Relaxed structures: AlAs

In AlAs, a fraction x of the As atoms was replaced by N. Every composition used one cell of 16 atoms with 8 of these sites, and the atoms and the lattice relaxed.

AlAs (F-43m), relaxed in SCAN+rVV10 (VASP):
{"group": "F-43m", "cell": {"a": 5.665}, "sites": [["Al", "4a", 0, 0, 0], ["As", "4d", 0.25, 0.25, 0.75]]}

Al8As7N (F-43m), relaxed in r2SCAN (our DFT code):
{"group": "F-43m", "cell": {"a": 11.019}, "sites": [["Al", "16e", 0.1239, 0.1239, 0.1239], ["Al", "16e", 0.1414, 0.1414, 0.6414], ["As", "4c", 0.25, 0.25, 0.25], ["As", "24f", 0, 0, 0.2528], ["N", "4d", 0.25, 0.25, 0.75]]}

Al8As7N (F-43m), relaxed in PBEsol (our DFT code):
{"group": "F-43m", "cell": {"a": 11.009}, "sites": [["Al", "16e", 0.1237, 0.1237, 0.1237], ["Al", "16e", 0.1419, 0.1419, 0.6419], ["As", "4c", 0.25, 0.25, 0.25], ["As", "24f", 0, 0, 0.2536], ["N", "4d", 0.25, 0.25, 0.75]]}

Al8As3N5 (I-4m2), relaxed in PBEsol (our DFT code):
{"group": "I-4m2", "cell": {"a": 6.765, "c": 9.956}, "sites": [["Al", "8i", 0, 0.2168, 0.362], ["Al", "8i", 0, 0.2476, 0.8359], ["As", "2a", 0, 0, 0], ["As", "4f", 0, 0.5, 0.0004], ["N", "2b", 0, 0, 0.5], ["N", "8h", 0.2482, 0.2518, 0.25]]}

Al8AsN7 (F-43m), relaxed in PBEsol (our DFT code):
{"group": "F-43m", "cell": {"a": 9.098}, "sites": [["Al", "16e", 0.1244, 0.1244, 0.8756], ["Al", "16e", 0.1392, 0.1392, 0.3608], ["As", "4b", 0, 0, 0.5], ["N", "4a", 0, 0, 0], ["N", "24g", 0.0002, 0.25, 0.25]]}

Al8AsN7 (F-43m), relaxed in SCAN+rVV10 (VASP):
{"group": "F-43m", "cell": {"a": 9.068}, "sites": [["Al", "16e", 0.1245, 0.1245, 0.8756], ["Al", "16e", 0.1391, 0.1391, 0.3609], ["As", "4b", 0, 0, 0.5], ["N", "4a", 0, 0, 0], ["N", "24g", 0.0005, 0.25, 0.25]]}
